Orthorhombic Sr3MgIn from first principles

The starting structure is a calculated one from the Alexandria database (agm005818035).

r2SCAN: meta-GGA DFT (our DFT code), gave the structure
HSE06: hybrid DFT (our DFT code), at the r2SCAN geometry
PBEsol: plane-wave DFT (our DFT code), relaxed for itself

Computing times, on virtual CPUs of a shared AMD EPYC server
Method | k-points | One run
r2SCAN (our DFT code) | 6×6×6 | 2 min on 1 CPU
r2SCAN (VASP) | 6×6×6 | not given
PBEsol (our DFT code) | 6×6×6 | 90 s on 1 CPU
r2SCAN+SOC (our DFT code) | 6×6×6 | 75 s on 4 CPUs
HSE06 (our DFT code) | 6×6×6 | 74 s on 12 CPUs
One run is the wall time to compute the 10-atom cell from scratch, at fixed geometry with those k-points, plus any analysis of its bands, orbitals and charges, which differs between methods.

HSE06 tends to make a metal's bands too wide and its moments too large, so a GGA is often nearer to measurement. The density of states is a broadened average over interpolated bands, and can be 20% or more from the value at the Fermi level itself.

The crystal is orthorhombic (Cmcm). Its primitive cell in JSON:
{"lattice_angstrom": [[0.0, 0.0, -5.8443], [-5.8461, 0.0, 0.0], [-2.9231, 11.3548, 0.0]], "species": ["Mg", "Mg", "Sr", "Sr", "Sr", "Sr", "Sr", "Sr", "In", "In"], "fractional": [[0.25, 0.3389, 0.3221], [0.75, 0.6611, 0.6779], [0.25, 0.927, 0.146], [0.75, 0.073, 0.854], [0.25, 0.7503, 0.4994], [0.75, 0.2497, 0.5006], [0.25, 0.573, 0.8539], [0.75, 0.427, 0.1461], [0.25, 0.1603, 0.6795], [0.75, 0.8397, 0.3205]]}

Property | Method and value
Formation energy (eV/atom) | r2SCAN gives −0.266, PBEsol gives −0.231
Volume per atom (Å³) | r2SCAN gives 38.80, PBEsol gives 36.79
Bulk modulus (GPa) | PBEsol gives 21
Density of states at E_F (states/eV per atom) | r2SCAN gives 0.64, HSE06 gives 0.55, PBEsol gives 0.69
Shear modulus (GPa) | PBEsol gives 15
Debye temperature from elasticity (K) | PBEsol gives 199

It has no band gap in r2SCAN, and the states at the Fermi level are mainly In p and Sr d. It has none in HSE06 either.

At 0 K, PBEsol finds no imaginary vibration at the zone centre.